Relaxed structures: InGa3Te2S2

One point defect at a time was put into InGa3Te2S2: Te vacancy (site 2 of 2); Ga-on-Te antisite (site 2 of 2). The perfect cell has 32 atoms. Its lattice was held, and the atoms relaxed.

InGa3Te2S2 (P3m1), relaxed in PBE+D3(BJ) (VASP):
{"group": "P3m1", "cell": {"a": 3.924, "c": 16.143}, "sites": [["Ga", "1a", 0, 0, 0.3355], ["Ga", "1c", "2/3", "1/3", 0.6746], ["Ga", "1c", "2/3", "1/3", 0.8248], ["In", "1a", 0, 0, 0.1725], ["S", "1c", "2/3", "1/3", 0.1009], ["S", "1c", "2/3", "1/3", 0.3924], ["Te", "1a", 0, 0, 0.5913], ["Te", "1a", 0, 0, 0.9081]]}

A neutral Te vacancy (site 2 of 2) in InGa3Te2S2 (P3m1), 32-atom cell, relaxed in PBE+D3(BJ) (VASP):
{"group": "P3m1", "cell": {"a": 7.849, "c": 16.143}, "sites": [["Ga", "1a", 0, 0, 0.1718], ["Ga", "1a", 0, 0, 0.3214], ["Ga", "1c", "2/3", "1/3", 0.6639], ["Ga", "3d", 0.1666, 0.3333, 0.6652], ["Ga", "3d", 0.5073, 0.0147, 0.3258], ["Ga", "3d", 0.524, 0.048, 0.1729], ["In", "1c", "2/3", "1/3", 0.827], ["In", "3d", 0.1667, 0.3334, 0.8287], ["S", "1a", 0, 0, 0.6064], ["S", "1a", 0, 0, 0.8999], ["S", "3d", 0.0012, 0.5006, 0.6068], ["S", "3d", 0.5011, 0.0021, 0.9001], ["Te", "1c", "2/3", "1/3", 0.4205], ["Te", "3d", 0.1669, 0.3337, 0.4043], ["Te", "3d", 0.1696, 0.3392, 0.0952]]}

A neutral Ga-on-Te antisite (site 2 of 2) in InGa3Te2S2 (P3m1), 32-atom cell, spin-polarized, relaxed in PBE+D3(BJ) (VASP):
{"group": "P3m1", "cell": {"a": 7.849, "c": 16.143}, "sites": [["Ga", "1a", 0, 0, 0.1745], ["Ga", "1a", 0, 0, 0.3254], ["Ga", "1c", "2/3", "1/3", 0.1343], ["Ga", "1c", "2/3", "1/3", 0.6624], ["Ga", "3d", 0.0085, 0.5042, 0.3244], ["Ga", "3d", 0.0161, 0.5081, 0.1728], ["Ga", "3d", 0.1673, 0.3345, 0.6637], ["In", "1c", "2/3", "1/3", 0.8253], ["In", "3d", 0.1675, 0.3349, 0.8271], ["S", "1a", 0, 0, 0.6076], ["S", "1a", 0, 0, 0.8973], ["S", "3d", 0.0003, 0.5002, 0.606], ["S", "3d", 0.5013, 0.0027, 0.8994], ["Te", "1c", "2/3", "1/3", 0.4026], ["Te", "3d", 0.165, 0.33, 0.0866], ["Te", "3d", 0.1656, 0.3313, 0.4103]]}
